Relaxed structures: ZnS

In ZnS, one S atom in 24 (site 2 of 4) was replaced by Cl or Se. All runs used one cell of 48 atoms, in which the atoms and the lattice relaxed.

Cl substituting for S (site 2 of 4) in ZnS (P63mc), 1 in 24, relaxed in PBE (GPAW):
{"group": "P31m", "cell": {"a": 6.696, "c": 25.317}, "sites": [["Cl", "1a", 0, 0, 0.9674], ["S", "1a", 0, 0, 0.3451], ["S", "1a", 0, 0, 0.7174], ["S", "2b", "1/3", "2/3", 0.3451], ["S", "2b", "1/3", "2/3", 0.7169], ["S", "2b", "1/3", "2/3", 0.9674], ["S", "3c", 0, 0.332, 0.0958], ["S", "3c", 0, 0.3331, 0.593], ["S", "3c", 0, 0.6638, 0.8419], ["S", "3c", 0, 0.6666, 0.4691], ["S", "3c", 0, 0.6667, 0.2206], ["Zn", "1a", 0, 0, 0.252], ["Zn", "1a", 0, 0, 0.6234], ["Zn", "1a", 0, 0, 0.8647], ["Zn", "2b", "1/3", "2/3", 0.252], ["Zn", "2b", "1/3", "2/3", 0.6231], ["Zn", "2b", "1/3", "2/3", 0.8732], ["Zn", "3c", 0, 0.3332, 0.4996], ["Zn", "3c", 0, 0.3593, 0.0041], ["Zn", "3c", 0, 0.6651, 0.1279], ["Zn", "3c", 0, 0.6655, 0.7472], ["Zn", "3c", 0, 0.6666, 0.376]]}

Se substituting for S (site 2 of 4) in ZnS (P63mc), 1 in 24, relaxed in PBE (GPAW):
{"group": "P31m", "cell": {"a": 6.675, "c": 25.2}, "sites": [["S", "1a", 0, 0, 0.3445], ["S", "1a", 0, 0, 0.7182], ["S", "2b", "1/3", "2/3", 0.3443], ["S", "2b", "1/3", "2/3", 0.7176], ["S", "2b", "1/3", "2/3", 0.9686], ["S", "3c", 0, 0.3331, 0.5933], ["S", "3c", 0, 0.3348, 0.095], ["S", "3c", 0, 0.6645, 0.8426], ["S", "3c", 0, 0.6665, 0.4688], ["S", "3c", 0, 0.667, 0.2195], ["Se", "1a", 0, 0, 0.9687], ["Zn", "1a", 0, 0, 0.2509], ["Zn", "1a", 0, 0, 0.6246], ["Zn", "1a", 0, 0, 0.8714], ["Zn", "2b", "1/3", "2/3", 0.2506], ["Zn", "2b", "1/3", "2/3", 0.6241], ["Zn", "2b", "1/3", "2/3", 0.8747], ["Zn", "3c", 0, 0.3332, 0.4998], ["Zn", "3c", 0, 0.3446, 0.0016], ["Zn", "3c", 0, 0.6656, 0.749], ["Zn", "3c", 0, 0.6665, 0.3753], ["Zn", "3c", 0, 0.6673, 0.126]]}
